Relaxed structures: CoPt2Ni3Si6

A uniaxial stress strained CoPt2Ni3Si6 along [110]. Positive strain is tensile. The atoms and the rest of the lattice relaxed, so that the only stress is the imposed one.

CoPt2Ni3Si6 (P4mm), relaxed in r2SCAN (VASP):
{"group": "P4mm", "cell": {"a": 3.246, "c": 14.234}, "sites": [["Co", "1b", 0.5, 0.5, 0.102], ["Ni", "1a", 0, 0, 0.563], ["Ni", "1a", 0, 0, 0.8813], ["Ni", "1b", 0.5, 0.5, 0.7837], ["Pt", "1a", 0, 0, 0.2186], ["Pt", "1b", 0.5, 0.5, 0.4508], ["Si", "1a", 0, 0, 0.0448], ["Si", "1a", 0, 0, 0.3895], ["Si", "1a", 0, 0, 0.7231], ["Si", "1b", 0.5, 0.5, 0.2737], ["Si", "1b", 0.5, 0.5, 0.6234], ["Si", "1b", 0.5, 0.5, 0.946]]}

CoPt2Ni3Si6 (P4mm), relaxed in SG4 (VASP):
{"group": "P4mm", "cell": {"a": 3.219, "c": 14.296}, "sites": [["Co", "1b", 0.5, 0.5, 0.1025], ["Ni", "1a", 0, 0, 0.5624], ["Ni", "1a", 0, 0, 0.8814], ["Ni", "1b", 0.5, 0.5, 0.7838], ["Pt", "1a", 0, 0, 0.2179], ["Pt", "1b", 0.5, 0.5, 0.4515], ["Si", "1a", 0, 0, 0.045], ["Si", "1a", 0, 0, 0.3886], ["Si", "1a", 0, 0, 0.7229], ["Si", "1b", 0.5, 0.5, 0.2748], ["Si", "1b", 0.5, 0.5, 0.6232], ["Si", "1b", 0.5, 0.5, 0.946]]}

CoPt2Ni3Si6 (P4mm), -1% uniaxial strain along [110], relaxed in r2SCAN (VASP):
{"group": "Cmm2", "cell": {"a": 4.545, "b": 4.596, "c": 14.276}, "sites": [["Co", "2b", 0, 0.5, 0.8984], ["Ni", "2a", 0, 0, 0.1187], ["Ni", "2a", 0, 0, 0.4367], ["Ni", "2b", 0, 0.5, 0.2164], ["Pt", "2a", 0, 0, 0.7814], ["Pt", "2b", 0, 0.5, 0.549], ["Si", "2a", 0, 0, 0.2768], ["Si", "2a", 0, 0, 0.6107], ["Si", "2a", 0, 0, 0.9553], ["Si", "2b", 0, 0.5, 0.0542], ["Si", "2b", 0, 0.5, 0.3765], ["Si", "2b", 0, 0.5, 0.726]]}

CoPt2Ni3Si6 (P4mm), -1% uniaxial strain along [110], relaxed in PBEsol (VASP):
{"group": "Cmm2", "cell": {"a": 4.52, "b": 4.569, "c": 14.324}, "sites": [["Co", "2b", 0, 0.5, 0.8983], ["Ni", "2a", 0, 0, 0.1185], ["Ni", "2a", 0, 0, 0.4368], ["Ni", "2b", 0, 0.5, 0.2164], ["Pt", "2a", 0, 0, 0.7819], ["Pt", "2b", 0, 0.5, 0.5486], ["Si", "2a", 0, 0, 0.2766], ["Si", "2a", 0, 0, 0.611], ["Si", "2a", 0, 0, 0.9549], ["Si", "2b", 0, 0.5, 0.0545], ["Si", "2b", 0, 0.5, 0.3768], ["Si", "2b", 0, 0.5, 0.7256]]}

CoPt2Ni3Si6 (P4mm), -0.5% uniaxial strain along [110], relaxed in r2SCAN (VASP):
{"group": "Cmm2", "cell": {"a": 4.568, "b": 4.594, "c": 14.254}, "sites": [["Co", "2b", 0, 0.5, 0.8982], ["Ni", "2a", 0, 0, 0.1187], ["Ni", "2a", 0, 0, 0.4369], ["Ni", "2b", 0, 0.5, 0.2164], ["Pt", "2a", 0, 0, 0.7814], ["Pt", "2b", 0, 0.5, 0.5491], ["Si", "2a", 0, 0, 0.2768], ["Si", "2a", 0, 0, 0.6106], ["Si", "2a", 0, 0, 0.9553], ["Si", "2b", 0, 0.5, 0.0541], ["Si", "2b", 0, 0.5, 0.3765], ["Si", "2b", 0, 0.5, 0.7261]]}

CoPt2Ni3Si6 (P4mm), -0.5% uniaxial strain along [110], relaxed in PBEsol (VASP):
{"group": "Cmm2", "cell": {"a": 4.542, "b": 4.567, "c": 14.3}, "sites": [["Co", "2b", 0, 0.5, 0.8981], ["Ni", "2a", 0, 0, 0.1185], ["Ni", "2a", 0, 0, 0.437], ["Ni", "2b", 0, 0.5, 0.2164], ["Pt", "2a", 0, 0, 0.7819], ["Pt", "2b", 0, 0.5, 0.5486], ["Si", "2a", 0, 0, 0.2766], ["Si", "2a", 0, 0, 0.6109], ["Si", "2a", 0, 0, 0.9549], ["Si", "2b", 0, 0.5, 0.0545], ["Si", "2b", 0, 0.5, 0.3769], ["Si", "2b", 0, 0.5, 0.7257]]}

CoPt2Ni3Si6 (P4mm), +0.5% uniaxial strain along [110], relaxed in r2SCAN (VASP):
{"group": "Cmm2", "cell": {"a": 4.589, "b": 4.614, "c": 14.215}, "sites": [["Co", "2b", 0, 0.5, 0.1022], ["Ni", "2a", 0, 0, 0.5628], ["Ni", "2a", 0, 0, 0.8813], ["Ni", "2b", 0, 0.5, 0.7837], ["Pt", "2a", 0, 0, 0.2187], ["Pt", "2b", 0, 0.5, 0.4508], ["Si", "2a", 0, 0, 0.0448], ["Si", "2a", 0, 0, 0.3896], ["Si", "2a", 0, 0, 0.7231], ["Si", "2b", 0, 0.5, 0.2736], ["Si", "2b", 0, 0.5, 0.6233], ["Si", "2b", 0, 0.5, 0.946]]}

CoPt2Ni3Si6 (P4mm), +0.5% uniaxial strain along [110], relaxed in PBEsol (VASP):
{"group": "Cmm2", "cell": {"a": 4.563, "b": 4.588, "c": 14.257}, "sites": [["Co", "2b", 0, 0.5, 0.1023], ["Ni", "2a", 0, 0, 0.5626], ["Ni", "2a", 0, 0, 0.8815], ["Ni", "2b", 0, 0.5, 0.7836], ["Pt", "2a", 0, 0, 0.2182], ["Pt", "2b", 0, 0.5, 0.4512], ["Si", "2a", 0, 0, 0.0452], ["Si", "2a", 0, 0, 0.3893], ["Si", "2a", 0, 0, 0.7232], ["Si", "2b", 0, 0.5, 0.2741], ["Si", "2b", 0, 0.5, 0.623], ["Si", "2b", 0, 0.5, 0.9457]]}

CoPt2Ni3Si6 (P4mm), +1% uniaxial strain along [110], relaxed in r2SCAN (VASP):
{"group": "Cmm2", "cell": {"a": 4.586, "b": 4.637, "c": 14.198}, "sites": [["Co", "2b", 0, 0.5, 0.1023], ["Ni", "2a", 0, 0, 0.5626], ["Ni", "2a", 0, 0, 0.8813], ["Ni", "2b", 0, 0.5, 0.7837], ["Pt", "2a", 0, 0, 0.2187], ["Pt", "2b", 0, 0.5, 0.4507], ["Si", "2a", 0, 0, 0.0449], ["Si", "2a", 0, 0, 0.3897], ["Si", "2a", 0, 0, 0.723], ["Si", "2b", 0, 0.5, 0.2736], ["Si", "2b", 0, 0.5, 0.6233], ["Si", "2b", 0, 0.5, 0.9461]]}

CoPt2Ni3Si6 (P4mm), +1% uniaxial strain along [110], relaxed in PBEsol (VASP):
{"group": "Cmm2", "cell": {"a": 4.56, "b": 4.611, "c": 14.239}, "sites": [["Co", "2b", 0, 0.5, 0.1025], ["Ni", "2a", 0, 0, 0.5624], ["Ni", "2a", 0, 0, 0.8815], ["Ni", "2b", 0, 0.5, 0.7836], ["Pt", "2a", 0, 0, 0.2183], ["Pt", "2b", 0, 0.5, 0.4512], ["Si", "2a", 0, 0, 0.0452], ["Si", "2a", 0, 0, 0.3894], ["Si", "2a", 0, 0, 0.7232], ["Si", "2b", 0, 0.5, 0.274], ["Si", "2b", 0, 0.5, 0.623], ["Si", "2b", 0, 0.5, 0.9457]]}

CoPt2Ni3Si6 (P4mm), +1% uniaxial strain along [110], relaxed in SG4 (VASP):
{"group": "Cmm2", "cell": {"a": 4.549, "b": 4.598, "c": 14.254}, "sites": [["Co", "2b", 0, 0.5, 0.1029], ["Ni", "2a", 0, 0, 0.562], ["Ni", "2a", 0, 0, 0.8813], ["Ni", "2b", 0, 0.5, 0.7838], ["Pt", "2a", 0, 0, 0.218], ["Pt", "2b", 0, 0.5, 0.4514], ["Si", "2a", 0, 0, 0.0451], ["Si", "2a", 0, 0, 0.3888], ["Si", "2a", 0, 0, 0.7228], ["Si", "2b", 0, 0.5, 0.2746], ["Si", "2b", 0, 0.5, 0.6231], ["Si", "2b", 0, 0.5, 0.9461]]}

CoPt2Ni3Si6 (P4mm), +1% uniaxial strain along [110], other dimensions held, relaxed in r2SCAN (VASP):
{"group": "Cmm2", "cell": {"a": 4.591, "b": 4.637, "c": 14.236}, "sites": [["Co", "2b", 0, 0.5, 0.1021], ["Ni", "2a", 0, 0, 0.5628], ["Ni", "2a", 0, 0, 0.8814], ["Ni", "2b", 0, 0.5, 0.7836], ["Pt", "2a", 0, 0, 0.2188], ["Pt", "2b", 0, 0.5, 0.4506], ["Si", "2a", 0, 0, 0.0449], ["Si", "2a", 0, 0, 0.3898], ["Si", "2a", 0, 0, 0.7231], ["Si", "2b", 0, 0.5, 0.2735], ["Si", "2b", 0, 0.5, 0.6232], ["Si", "2b", 0, 0.5, 0.946]]}

CoPt2Ni3Si6 (P4mm), +1% uniaxial strain along [110], other dimensions held, relaxed in PBEsol (VASP):
{"group": "Cmm2", "cell": {"a": 4.565, "b": 4.611, "c": 14.277}, "sites": [["Co", "2b", 0, 0.5, 0.1023], ["Ni", "2a", 0, 0, 0.5626], ["Ni", "2a", 0, 0, 0.8816], ["Ni", "2b", 0, 0.5, 0.7835], ["Pt", "2a", 0, 0, 0.2184], ["Pt", "2b", 0, 0.5, 0.4511], ["Si", "2a", 0, 0, 0.0453], ["Si", "2a", 0, 0, 0.3895], ["Si", "2a", 0, 0, 0.7233], ["Si", "2b", 0, 0.5, 0.2739], ["Si", "2b", 0, 0.5, 0.6229], ["Si", "2b", 0, 0.5, 0.9457]]}
